Monoclinic In4Al2NSbAs4 from first principles

This crystal was built from In4Al2NP5 (Pm; itself made from InP by substitution) by replacing P by Sb, then replacing 80% of the Sb by As in an ordered pattern.

Our DFT code relaxed the cell in r2SCAN, with our DFT code's soft PAW datasets, plane waves to 500 eV, Gaussian smearing of 0.1 eV. A copy was also relaxed with the hybrid HSEsol (our DFT code) and PBEsol (our DFT code).

Computing times, on virtual CPUs of a shared AMD EPYC server
Method | k-points | One run
r2SCAN (our DFT code) | 4×8×3 | 2.7 min on 1 CPU
PBEsol (our DFT code) | 4×8×3 | 2.2 min on 1 CPU
mBEEF (VASP) | 4×8×3 | not given
r2SCAN+D4 (VASP) | 4×8×3 | not given
HSE06 (our DFT code) | 4×8×3 | 97 s on 6 CPUs
HSEsol (our DFT code) | 4×8×3 | 1.7 min on 6 CPUs
One run is the wall time to compute the 12-atom cell from scratch, at fixed geometry with those k-points, plus any analysis of its bands, orbitals and charges, which differs between methods.

The hardness isn't simulated, but is estimated as 0.151 times the shear modulus, by Teter's empirical rule. In tests on known covalent crystals, that was typically within 20% of the measured hardness, and at times 50% off. It leaves out the hardening of real samples by alloying, dopants and other defects. HSEsol is HSE06's screened hybrid on PBEsol in place of PBE.

The crystal is monoclinic (Pm). Its primitive cell in extended XYZ format, in Å:
12
Lattice="7.1883 0 -0.0065 0 4.1067 0 -0.0091 0 10.1737" pbc="T T T"
N 4.835 0 0.811
Al 2.411 0 7.053
Al 5.953 2.053 6.692
As 3.669 2.053 7.721
As 7.123 0 7.509
As 5.869 2.053 4.221
As 1.213 2.053 0.766
Sb 2.487 0 4.417
In 6.909 0 0.011
In 3.895 2.053 0.201
In 1.06 2.053 3.345
In 4.853 0 2.99

Property | r2SCAN | HSEsol | PBEsol
Formation energy (eV/atom) | −0.258 | n/a | −0.101
Volume per atom (Å³) | 25.03 | 24.32 | 24.77
Bulk modulus (GPa) | n/a | n/a | 63
Vickers hardness estimate (GPa) | n/a | n/a | 4.1

It has no band gap in r2SCAN. It has none in HSEsol either.

At 0 K, r2SCAN finds no imaginary vibration at the zone centre. Its r2SCAN energy of mixing from In4Al2NSb5 and In4Al2NAs5 in the Pm structure is +22 meV/atom.